Relaxed structures: ZrSn2SSe5

In ZrSn2SSe5, one Sn atom in 8 (site 2 of 2) was replaced by Al, In or Bi. All runs used one cell of 36 atoms, in which the atoms and the lattice relaxed.

ZrSn2SSe5 (P3m1), relaxed in PBE+D3(BJ) (VASP):
{"group": "P3m1", "cell": {"a": 3.785, "c": 18.071}, "sites": [["S", "1b", "1/3", "2/3", 0.7474], ["Se", "1b", "1/3", "2/3", 0.0866], ["Se", "1b", "1/3", "2/3", 0.4241], ["Se", "1c", "2/3", "1/3", 0.2457], ["Se", "1c", "2/3", "1/3", 0.5832], ["Se", "1c", "2/3", "1/3", 0.9083], ["Sn", "1a", 0, 0, 0.335], ["Sn", "1a", 0, 0, 0.9974], ["Zr", "1a", 0, 0, 0.6723]]}

Al substituting for Sn (site 2 of 2) in ZrSn2SSe5 (P3m1), 1 in 8, spin-polarized, relaxed in PBE+D3(BJ) (VASP):
{"group": "P3m1", "cell": {"a": 7.526, "c": 17.858}, "sites": [["Al", "1a", 0, 0, 0.3346], ["S", "1c", "2/3", "1/3", 0.7473], ["S", "3d", 0.1669, 0.3338, 0.7477], ["Se", "1b", "1/3", "2/3", 0.2431], ["Se", "1b", "1/3", "2/3", 0.5801], ["Se", "1b", "1/3", "2/3", 0.9089], ["Se", "1c", "2/3", "1/3", 0.0903], ["Se", "1c", "2/3", "1/3", 0.4256], ["Se", "3d", 0.1593, 0.3185, 0.4212], ["Se", "3d", 0.1662, 0.3324, 0.0899], ["Se", "3d", 0.3187, 0.1593, 0.2477], ["Se", "3d", 0.3325, 0.1662, 0.5804], ["Se", "3d", 0.3339, 0.1669, 0.9083], ["Sn", "1a", 0, 0, 0.9985], ["Sn", "3d", 0, 0.5, 0.3347], ["Sn", "3d", 0.5003, 0.0006, 0.9995], ["Zr", "1a", 0, 0, 0.6715], ["Zr", "3d", 0.0003, 0.5001, 0.6707]]}

In substituting for Sn (site 2 of 2) in ZrSn2SSe5 (P3m1), 1 in 8, spin-polarized, relaxed in PBE+D3(BJ) (VASP):
{"group": "P3m1", "cell": {"a": 7.545, "c": 18.146}, "sites": [["In", "1a", 0, 0, 0.3345], ["S", "1c", "2/3", "1/3", 0.7482], ["S", "3d", 0.1664, 0.3327, 0.748], ["Se", "1b", "1/3", "2/3", 0.2444], ["Se", "1b", "1/3", "2/3", 0.5844], ["Se", "1b", "1/3", "2/3", 0.9083], ["Se", "1c", "2/3", "1/3", 0.0864], ["Se", "1c", "2/3", "1/3", 0.4244], ["Se", "3d", 0.1667, 0.3334, 0.0866], ["Se", "3d", 0.1687, 0.3375, 0.4242], ["Se", "3d", 0.3329, 0.1665, 0.9081], ["Se", "3d", 0.3336, 0.1668, 0.5837], ["Se", "3d", 0.3381, 0.169, 0.2444], ["Sn", "1a", 0, 0, 0.9973], ["Sn", "3d", 0.0001, 0.5, 0.3347], ["Sn", "3d", 0.5001, 0.0003, 0.9972], ["Zr", "1a", 0, 0, 0.6726], ["Zr", "3d", 0.0002, 0.5001, 0.673]]}

Bi substituting for Sn (site 2 of 2) in ZrSn2SSe5 (P3m1), 1 in 8, relaxed in PBE+D3(BJ) (VASP):
{"group": "P3m1", "cell": {"a": 7.594, "c": 18.13}, "sites": [["Bi", "1a", 0, 0, 0.3356], ["S", "1c", "2/3", "1/3", 0.748], ["S", "3d", 0.1662, 0.3324, 0.7476], ["Se", "1b", "1/3", "2/3", 0.2457], ["Se", "1b", "1/3", "2/3", 0.5856], ["Se", "1b", "1/3", "2/3", 0.9079], ["Se", "1c", "2/3", "1/3", 0.0848], ["Se", "1c", "2/3", "1/3", 0.4236], ["Se", "3d", 0.1667, 0.3334, 0.0854], ["Se", "3d", 0.1747, 0.3495, 0.4265], ["Se", "3d", 0.3328, 0.1664, 0.9079], ["Se", "3d", 0.3341, 0.1671, 0.5844], ["Se", "3d", 0.3474, 0.1737, 0.2433], ["Sn", "1a", 0, 0, 0.9968], ["Sn", "3d", 0.0001, 0.5, 0.9964], ["Sn", "3d", 0.5, 0.0001, 0.3347], ["Zr", "1a", 0, 0, 0.6725], ["Zr", "3d", 0, 0.5, 0.6735]]}
